Relaxed structures: YFeIrSi2

Films of YFeIrSi2 with (100) faces were cut to different thicknesses. Each has the bulk's composition, and bare surfaces. The in-plane lattice was held at the bulk's, and all atoms relaxed.

The (100) surface of YFeIrSi2 (I-4m2), 4.0 Å film, spin-polarized, relaxed in r2SCAN:
10
Lattice="4.0192 0 0 0 9.6893 0 0 0 14.9939" pbc="T T F"
Si 2.01 8.755 5.825
Fe 0 7.45 6.004
Si 2.01 1.352 6.605
Y 2.01 4.396 6.881
Ir 0 2.27 7.406
Ir 2.01 7.115 7.588
Y 0 9.241 8.113
Si 0 6.197 8.389
Fe 2.01 2.605 8.989
Si 0 3.91 9.169

The (100) surface of YFeIrSi2 (I-4m2), 4.0 Å film, spin-polarized, relaxed in PBEsol:
10
Lattice="3.9885 0 0 0 9.6762 0 0 0 14.9939" pbc="T T F"
Si 1.994 8.671 5.845
Fe 0 7.432 6.174
Si 1.994 1.339 6.539
Y 1.994 4.443 6.888
Ir 0 2.305 7.311
Ir 1.994 7.143 7.683
Y 0 9.281 8.106
Si 0 6.178 8.455
Fe 1.994 2.594 8.82
Si 0 3.833 9.149

The (100) surface of YFeIrSi2 (I-4m2), 6.0 Å film, spin-polarized, relaxed in r2SCAN:
15
Lattice="4.0192 0 0 0 9.6893 0 0 0 16.9878" pbc="T T F"
Si 2.01 1.27 6.274
Si 2.01 8.471 6.341
Y 2.01 4.689 6.524
Ir 0 2.381 6.623
Fe 0 7.358 6.608
Y 0 0.004 8.494
Fe 2.01 2.415 8.494
Si 0 3.71 8.494
Si 0 6.03 8.494
Ir 2.01 7.327 8.494
Ir 0 2.381 10.364
Fe 0 7.358 10.379
Y 2.01 4.689 10.464
Si 2.01 8.471 10.646
Si 2.01 1.27 10.714

The (100) surface of YFeIrSi2 (I-4m2), 6.0 Å film, spin-polarized, relaxed in PBEsol:
15
Lattice="3.9885 0 0 0 9.6762 0 0 0 16.9878" pbc="T T F"
Si 1.994 1.265 6.412
Si 1.994 8.465 6.419
Ir 0 2.408 6.555
Y 1.994 4.705 6.578
Fe 0 7.357 6.717
Y 0 0.061 8.494
Fe 1.994 2.472 8.494
Si 0 3.591 8.494
Si 0 5.957 8.494
Ir 1.994 7.252 8.494
Fe 0 7.357 10.271
Ir 0 2.408 10.433
Y 1.994 4.705 10.41
Si 1.994 1.265 10.576
Si 1.994 8.465 10.569

The (100) surface of YFeIrSi2 (I-4m2), 8.0 Å film, spin-polarized, relaxed in r2SCAN:
20
Lattice="4.0192 0 0 0 9.6893 0 0 0 18.9817" pbc="T T F"
Si 2.01 1.391 6.346
Si 2.01 8.574 6.262
Ir 0 2.445 6.645
Y 2.01 4.565 6.571
Fe 0 7.388 6.585
Ir 2.01 7.231 8.281
Y 0 0.043 8.426
Fe 2.01 2.442 8.585
Si 0 5.967 8.562
Si 0 3.555 8.658
Si 2.01 8.4 10.323
Si 2.01 1.122 10.419
Fe 0 7.287 10.397
Y 2.01 4.887 10.556
Ir 0 2.386 10.701
Ir 2.01 7.29 12.336
Fe 2.01 2.544 12.397
Y 0 9.41 12.41
Si 0 6.236 12.636
Si 0 3.73 12.719

The (100) surface of YFeIrSi2 (I-4m2), 8.0 Å film, spin-polarized, relaxed in PBEsol:
20
Lattice="3.9885 0 0 0 9.6762 0 0 0 18.9817" pbc="T T F"
Si 1.994 8.453 6.342
Si 1.994 1.3 6.415
Ir 0 2.457 6.605
Y 1.994 4.695 6.601
Fe 0 7.3 6.677
Y 0 0.028 8.416
Ir 1.994 7.241 8.408
Fe 1.994 2.454 8.512
Si 0 3.604 8.591
Si 0 6.009 8.599
Si 1.994 1.171 10.383
Si 1.994 8.442 10.391
Fe 0 7.292 10.47
Ir 0 2.403 10.573
Y 1.994 4.867 10.566
Fe 1.994 2.462 12.304
Ir 1.994 7.296 12.377
Y 0 9.533 12.381
Si 0 3.615 12.64
Si 0 6.138 12.567
